Crystal record: HoCoB4 (Pbam)

The starting structure is Materials Project mp-1212117.

Method
VASP relaxed the atoms and the lattice in PBE, with PBE PAW potentials (B, Co, Ho_3), a 520 eV cutoff, Gaussian smearing of 0.1 eV and 5×2×8 k-points along the computed cell's own vectors. The spins are collinear and spin–orbit coupling is left out, so no moment has an orbital part. An atom's moment is the part within a sphere round it, so the atoms' moments needn't add up to the cell's.

Computing times, on virtual CPUs of a shared Intel Xeon server
Method | k-points | Work | Runs | Total CPU time
PBE (VASP) | 5×2×8 | 1 cell of 24 atoms, relaxed | 4 | 1.8 h
A total includes any relaxation, mostly from another method's geometry, and further runs for band edges, spin states, other properties or references, whose cells and meshes can differ.

The 4f electrons of Ho are frozen in the core, as in Ho³⁺, so no computed moment includes theirs. By Hund's rules the free ion has 10 μB, from spin and orbit together, and a crystal's field can lower that. The PBE formation energy is against the pure elements, each relaxed by the same method, and has no fitted corrections. In a test on known compounds, such values lay typically 0.05 eV per atom from measured enthalpies, and over 0.18 in one case of ten. It doesn't show whether the crystal is stable against other compounds.

Results
Property | Method and value
Net spin moment of the 24-atom cell, without the 4f electrons of Ho | PBE gives 0.00 μB
Formation energy | PBE gives −0.606 eV/atom
Volume | PBE gives 9.39 Å³ per atom

In PBE the state given has no atom with a moment of 0.1 μB or more, and no gap or one of under 0.1 eV. Its spins started with sizes of 2.5 μB on Co. The crystal was first relaxed from a start with parallel spins, and two other patterns of signs were then tried at that geometry. Both ended with much the same moments as the first. An order that wasn't tried may lie lower. The relaxation kept the symmetry of the atoms and their starting spins. Any distortions of under 0.02 Å were then averaged out.

Structure
The crystal is orthorhombic, Pbam (No. 55), with a = 5.878 Å, b = 11.388 Å, c = 3.367 Å. These and the sites are of the conventional cell, and the computed one has 24 atoms.

Element | Site | Position | Spin moment in PBE, without the 4f electrons of Ho (μB)
B | 4g | 0.1113, 0.4538, 0 | 0.00
B | 4g | 0.1385, 0.0324, 0 | 0.00
B | 4g | 0.0227, 0.3091, 0 | 0.00
B | 4g | 0.2168, 0.1846, 0 | 0.00
Co | 4h | 0.3650, 0.0895, 1/2 | 0.00
Ho | 4h | 0.3718, 0.3501, 1/2 | 0.00